Tetragonal Pd5CuP from first principles

This crystal was derived from Pt5CuP (P4/mmm) by replacing Pt by Pd.

How was it computed?
r2SCAN: meta-GGA DFT (VASP), gave the structure
HSE06: hybrid DFT (VASP), at the r2SCAN geometry
PBEsol: plane-wave DFT (VASP), relaxed for itself
SevenNet-l3i5: machine-learned potential, relaxed for itself

Computing times, on virtual CPUs of a shared Intel Xeon server
Method | k-points | One run
r2SCAN (VASP) | 10×10×6 | not given
r2SCAN (GPAW) | 10×10×6 | 4.7 min on 8 CPUs
PBEsol (VASP) | 10×10×6 | not given
rSCAN (VASP) | 10×10×6 | not given
HSE12s (VASP) | 8×8×6 | not given
HSE06 (VASP) | 8×8×6 | not given
RPA@PBEsol (VASP) | n/a | not given
SevenNet-l3i5 | n/a | under 1 s on 1 CPU
PBEsol+DMFT (w2dynamics) | 10×10×6 | not given
One run is the wall time to compute the 7-atom cell from scratch, at fixed geometry with those k-points, plus any analysis of its bands, orbitals and charges, which differs between methods. HSE06 (VASP) takes its exact exchange from every second k-point along each axis. The RPA's time for a cell covers about twenty starts of its program, on the primitive cell and several k-meshes, which count as one run. DMFT's k-points and times are for primitive cells, which can have fewer atoms, and one run covers its bands and all the iterations of its loop.

The formation energy's elemental references include orthorhombic P. HSE06 tends to make a metal's bands too wide and its moments too large, so a GGA is often nearer to measurement. The density of states is a broadened average over interpolated bands, and can be 20% or more from the value at the Fermi level itself.

What does the calculation predict?
Method | Formation energy (eV/atom) | Volume per atom (Å³) | Bulk modulus (GPa) | Density of states at E_F (states/eV per atom)
r2SCAN | −0.330 | 14.59 | n/a | 0.46
HSE06 | n/a | n/a | n/a | 0.29
PBEsol | −0.333 | 14.24 | n/a | 0.54
SevenNet-l3i5 | −0.324 | 15.04 | 144 | n/a

It has no band gap in r2SCAN, and the states at the Fermi level are mainly Pd d. It has none in HSE12s or HSE06 either. Dynamical mean-field theory (PBEsol+DMFT in w2dynamics; U = 5.1 eV and J = 0.7 eV on Pd d; a static U of 2 eV on P p) describes the paramagnet at 600 K. Such results depend on U and J, and some true Mott insulators stay metals. The paramagnet is a Fermi liquid. It has a mass enhancement of 1.0 and no large unscreened d moment.

What is known of its stability?
At 0 K, SevenNet-l3i5 finds no imaginary vibration in a supercell of 56 atoms. The RPA's numerical error is about 5 meV per atom in a crystal with a clear gap and 15 in one without (40 in a magnetic metal), or at times three times that, so it doesn't resolve smaller differences. In RPA@PBEsol (VASP), at the r2SCAN geometry and so with some strain energy, this crystal's formation energy from the elements is −0.318 eV/atom.

Where are the atoms?
The crystal is tetragonal (P4/mmm). Its primitive cell in fractional coordinates:
a, b, c = 3.891, 3.891, 6.748 Å; α, β, γ = 90°, 90°, 90°
P 0 0 0.5
Cu 0.5 0.5 0
Pd 0 0 0
Pd 0 0.5 0.2911
Pd 0 0.5 0.7089
Pd 0.5 0 0.2911
Pd 0.5 0 0.7089